Triclinic CsKAu2Cl8 from first principles

This crystal was modelled from RbAuCl4 (C2/c) by replacing Rb by K, then making a 2 + 2 superlattice of K and Cs (001) planes.

Method
Structure relaxed by HSE06 in the program VASP. Relaxed separately: r2SCAN (VASP) and the machine-learned potential PET-OMAD-S+D3(BJ).

Computing times, on virtual CPUs of a shared Intel Xeon server
Method | k-points | One run
HSE06 (VASP) | 2×2×2 | 19 min on 16 CPUs
r2SCAN (VASP) | 4×4×4 | 7.6 min on 16 CPUs
PET-OMAD-S+D3(BJ) | n/a | under 1 s on 1 CPU
One run is the wall time to compute the 24-atom cell from scratch, at fixed geometry with those k-points, plus any analysis of its bands, orbitals and charges, which differs between methods. Semilocal runs correct the energies, forces and stresses of HSE06 (VASP) for a coarse k-mesh, and a single run's time leaves them out.

The HSE06 k-mesh is coarse, which can put its gap about 0.1 eV off.

Structure
Triclinic, P-1 (No. 2), with a = 5.970 Å, b = 7.040 Å, c = 20.723 Å, α = 91.4°, β = 98.2°, γ = 115.1°
Cl 2i (0.889, 0.087, 0.2035), 2i (0.599, 0.420, 0.2677), 2i (0.844, 0.162, 0.0286), 2i (0.657, 0.331, 0.4660), 2i (0.787, 0.584, 0.0707), 2i (0.321, 0.107, 0.5751), 2i (0.375, 0.660, 0.1655), 2i (0.108, 0.855, 0.3099)
Cs 2i (0.131, 0.375, 0.3677)
K 2i (0.369, 0.127, 0.1182)
Au 2i (0.257, 0.245, 0.7634), 1c (0, 1/2, 0), 1f (1/2, 0, 1/2)

Au has 4 Cl at 2.28 to 2.29 Å.

Properties
Method | Band gap (eV) | Formation energy (eV/atom) | Volume per atom (Å³) | Bulk modulus (GPa)
HSE06 | 3.28 | −0.996 | 32.38 | n/a
r2SCAN | 2.13 | −1.126 | 30.25 | n/a
PET-OMAD-S+D3(BJ) | n/a | −1.039 | 26.90 | 15

In HSE06 the gap is nearly direct in this ordered cell; the valence edge is mainly Cl p and Au d; the conduction edge is mainly Cl p and Au d.

Stability
At 0 K, PET-OMAD-S+D3(BJ) finds no imaginary vibration at the zone centre.